Relaxed structures: RbMnAs

In RbMnAs, every As atom was replaced by P, Sb or Bi. Each began in the structure of RbMnAs, and the atoms and the lattice relaxed within its symmetry.

RbMnAs (P4/nmm), spin-polarized, relaxed in rev-vdW-DF2 (VASP) (doubtful: this method may have relaxed the cell to another structure than the given one):
{"group": "P4/nmm", "origin": 2, "cell": {"a": 4.101, "c": 10.929}, "sites": [["As", "2c", 0.25, 0.25, 0.1286], ["Mn", "2a", 0.25, 0.75, 0], ["Rb", "2c", 0.25, 0.25, 0.7059]]}

RbMnAs (P4/nmm), spin-polarized, relaxed in BEEF-vdW (VASP) (doubtful: this method may have relaxed the cell to another structure than the given one):
{"group": "P4/nmm", "origin": 2, "cell": {"a": 4.279, "c": 10.839}, "sites": [["As", "2c", 0.25, 0.25, 0.1299], ["Mn", "2a", 0.25, 0.75, 0], ["Rb", "2c", 0.25, 0.25, 0.7067]]}

RbMnAs (P4/nmm), spin-polarized, relaxed in LDA (GPAW) (doubtful: this method may have relaxed the cell to another structure than the given one):
{"group": "P4/nmm", "origin": 2, "cell": {"a": 3.877, "c": 11.157}, "sites": [["As", "2c", 0.25, 0.25, 0.1257], ["Mn", "2a", 0.25, 0.75, 0], ["Rb", "2c", 0.25, 0.25, 0.7065]]}

RbMnP (P4/nmm), spin-polarized, unstable to distortion according to a learned potential, relaxed in rev-vdW-DF2 (VASP) (doubtful: this method may have relaxed the cell to another structure than the given one):
{"group": "P4/nmm", "origin": 2, "cell": {"a": 3.921, "c": 11.027}, "sites": [["Mn", "2a", 0.25, 0.75, 0], ["P", "2c", 0.25, 0.25, 0.1145], ["Rb", "2c", 0.25, 0.25, 0.7102]]}

RbMnP (P4/nmm), spin-polarized, unstable to distortion according to a learned potential, relaxed in BEEF-vdW (VASP) (doubtful: this method may have relaxed the cell to another structure than the given one):
{"group": "P4/nmm", "origin": 2, "cell": {"a": 4.053, "c": 11.26}, "sites": [["Mn", "2a", 0.25, 0.75, 0], ["P", "2c", 0.25, 0.25, 0.1126], ["Rb", "2c", 0.25, 0.25, 0.7156]]}

RbMnP (P4/nmm), spin-polarized, unstable to distortion according to a learned potential, relaxed in LDA (GPAW) (doubtful: this method may have relaxed the cell to another structure than the given one):
{"group": "P4/nmm", "origin": 2, "cell": {"a": 3.717, "c": 10.955}, "sites": [["Mn", "2a", 0.25, 0.75, 0], ["P", "2c", 0.25, 0.25, 0.1115], ["Rb", "2c", 0.25, 0.25, 0.7105]]}

RbMnSb (P4/nmm), spin-polarized, relaxed in rev-vdW-DF2 (VASP):
{"group": "P4/nmm", "origin": 2, "cell": {"a": 4.608, "c": 8.517}, "sites": [["Mn", "2a", 0.25, 0.75, 0], ["Rb", "2c", 0.25, 0.25, 0.6489], ["Sb", "2c", 0.25, 0.25, 0.176]]}

RbMnSb (P4/nmm), spin-polarized, relaxed in BEEF-vdW (VASP):
{"group": "P4/nmm", "origin": 2, "cell": {"a": 4.748, "c": 8.726}, "sites": [["Mn", "2a", 0.25, 0.75, 0], ["Rb", "2c", 0.25, 0.25, 0.653], ["Sb", "2c", 0.25, 0.25, 0.1752]]}

RbMnSb (P4/nmm), spin-polarized, relaxed in LDA (GPAW):
{"group": "P4/nmm", "origin": 2, "cell": {"a": 4.427, "c": 8.448}, "sites": [["Mn", "2a", 0.25, 0.75, 0], ["Rb", "2c", 0.25, 0.25, 0.6484], ["Sb", "2c", 0.25, 0.25, 0.172]]}

RbMnBi (P4/nmm), spin-polarized, relaxed in rev-vdW-DF2 (VASP):
{"group": "P4/nmm", "origin": 2, "cell": {"a": 4.729, "c": 8.626}, "sites": [["Bi", "2c", 0.25, 0.25, 0.1823], ["Mn", "2a", 0.25, 0.75, 0], ["Rb", "2c", 0.25, 0.25, 0.652]]}

RbMnBi (P4/nmm), spin-polarized, relaxed in BEEF-vdW (VASP):
{"group": "P4/nmm", "origin": 2, "cell": {"a": 4.888, "c": 8.878}, "sites": [["Bi", "2c", 0.25, 0.25, 0.1814], ["Mn", "2a", 0.25, 0.75, 0], ["Rb", "2c", 0.25, 0.25, 0.656]]}

RbMnBi (P4/nmm), spin-polarized, relaxed in LDA (GPAW):
{"group": "P4/nmm", "origin": 2, "cell": {"a": 4.557, "c": 8.53}, "sites": [["Bi", "2c", 0.25, 0.25, 0.1791], ["Mn", "2a", 0.25, 0.75, 0], ["Rb", "2c", 0.25, 0.25, 0.6511]]}

RbMnSb (P4/nmm), held on the lattice of RbMnAs, spin-polarized, relaxed in rev-vdW-DF2 (VASP) (doubtful: this method may have relaxed the cell to another structure than the given one):
{"group": "P4/nmm", "origin": 2, "cell": {"a": 4.101, "c": 10.918}, "sites": [["Mn", "2a", 0.25, 0.75, 0], ["Rb", "2c", 0.25, 0.25, 0.6705], ["Sb", "2c", 0.25, 0.25, 0.1536]]}

RbMnSb (P4/nmm), held on the lattice of RbMnAs, spin-polarized, relaxed in BEEF-vdW (VASP) (doubtful: this method may have relaxed the cell to another structure than the given one):
{"group": "P4/nmm", "origin": 2, "cell": {"a": 4.281, "c": 10.803}, "sites": [["Mn", "2a", 0.25, 0.75, 0], ["Rb", "2c", 0.25, 0.25, 0.6712], ["Sb", "2c", 0.25, 0.25, 0.1557]]}

RbMnSb (P4/nmm), held on the lattice of RbMnAs, spin-polarized, relaxed in LDA (GPAW) (doubtful: it relaxed to a cell whose proportions differ from the given one's by over 8%):
{"group": "P4/nmm", "origin": 2, "cell": {"a": 3.877, "c": 11.158}, "sites": [["Mn", "2a", 0.25, 0.75, 0], ["Rb", "2c", 0.25, 0.25, 0.668], ["Sb", "2c", 0.25, 0.25, 0.1494]]}
